Relaxed structures: AuSn3Sb

One point defect at a time was put into AuSn3Sb: Sn interstitial; O interstitial. The perfect cell has 30 atoms. Its lattice was held, and the atoms relaxed.

AuSn3Sb (P1), relaxed in PBEsol:
30
Lattice="6.5008 6.5143 0.01 3.24 -6.5143 -5.9327 -3.2608 6.5143 -5.9427" pbc="T T T"
Sb 1.042 2.183 -10.3
Sn 5.405 4.345 -10.319
Sb 2.192 -4.308 -7.476
Sn 4.328 -2.154 -7.49
Sn 1.046 -1.082 -7.485
Sn 5.424 1.081 -7.507
Sb 2.192 2.207 -7.476
Sn -2.173 4.36 -7.5
Sn 4.328 4.36 -7.49
Sn 1.046 5.432 -7.485
Sn 5.424 7.596 -7.507
Sb 2.192 8.721 -7.476
Au 3.238 -0.021 -5.938
Au -0.016 3.234 -5.933
Au 6.485 3.234 -5.923
Au 3.238 6.494 -5.938
Au -0.016 9.749 -5.933
Au 3.238 13.008 -5.938
Sn 2.165 -2.17 -4.387
Sn 5.421 -1.083 -4.385
Sn 1.049 1.061 -4.374
Sn 7.549 1.061 -4.365
Sb 4.303 2.183 -4.357
Sn 2.165 4.345 -4.387
Sn -1.08 5.431 -4.395
Sn 5.421 5.431 -4.385
Sn 1.049 7.576 -4.374
Sb 4.303 8.697 -4.357
Sn 2.184 1.081 -1.574
Sn 4.307 5.432 -1.542

A neutral Sn interstitial in AuSn3Sb (P1), 30-atom cell, relaxed in PBEsol:
31
Lattice="6.5008 6.5143 0.01 3.24 -6.5143 -5.9327 -3.2608 6.5143 -5.9427" pbc="T T T"
Sn 1.953 -0.485 -10.206
Sn 5.327 4.465 -9.961
Sn 0.023 2.919 -8.389
Sn 1.147 -2.106 -7.762
Sb 2.544 1.465 -7.739
Sn -2.384 4.816 -7.494
Sb 2.423 8.748 -7.463
Sn 4.136 -2.082 -7.421
Sn 1.19 5.69 -7.414
Sn 5.735 6.753 -7.42
Sn 5.919 1.151 -7.288
Sn 4.038 4.025 -7.249
Au 3.413 6.511 -5.889
Au 9.193 -0.007 -5.793
Au -0.23 3.909 -5.781
Au 0.21 9.495 -5.757
Au 3.765 0.069 -5.711
Au 6.255 3.322 -5.6
Sb 4.043 -4.163 -5.233
Sn 0.978 1.376 -5.047
Sb 4.179 8.994 -4.753
Sn 1.935 -1.733 -4.497
Sn 2.024 4.587 -4.295
Sn 5.581 -1.279 -4.184
Sn 5.417 5.618 -4.164
Sn 7.369 1.245 -4.054
Sb 4.012 2.347 -4.105
Sn 1.329 7.638 -4.057
Sb 5.675 8.124 -2.286
Sn 2.309 1.221 -1.9
Sn 4.105 5.073 -1.509

A neutral O interstitial in AuSn3Sb (P1), 30-atom cell, relaxed in PBEsol:
31
Lattice="6.5008 6.5143 0.01 3.24 -6.5143 -5.9327 -3.2608 6.5143 -5.9427" pbc="T T T"
Sn 5.468 4.394 -10.302
Sb 0.898 2.222 -10.24
O 5.468 8.291 -9.115
Sn 5.475 1.187 -7.596
Sn 4.445 -2.028 -7.455
Sn 1.177 -1.081 -7.509
Sb 2.229 2.247 -7.463
Sn -2.112 4.373 -7.472
Sn 4.341 4.414 -7.505
Sb 2.24 8.789 -7.496
Sb 2.331 -4.173 -7.382
Sn 1.039 5.461 -7.407
Sn 5.596 7.532 -7.157
Au 3.313 0.077 -5.911
Au 6.485 3.322 -5.933
Au 3.205 6.573 -5.943
Au 0.09 9.831 -5.943
Au 0.01 3.284 -5.837
Sn 7.441 0.96 -4.636
Sn 2.118 -2.021 -4.392
Sn 2.215 4.404 -4.36
Sn -1.052 5.49 -4.397
Sn 5.443 5.503 -4.363
Sn 0.997 7.661 -4.393
Sn 5.348 -1.219 -4.299
Sn 1.116 1.144 -4.264
Sb 4.341 2.247 -4.332
Sb 4.278 8.705 -4.203
Sn 4.347 5.491 -1.586
Sn 2.265 1.157 -1.494
Au 0.056 -0.015 -0.054
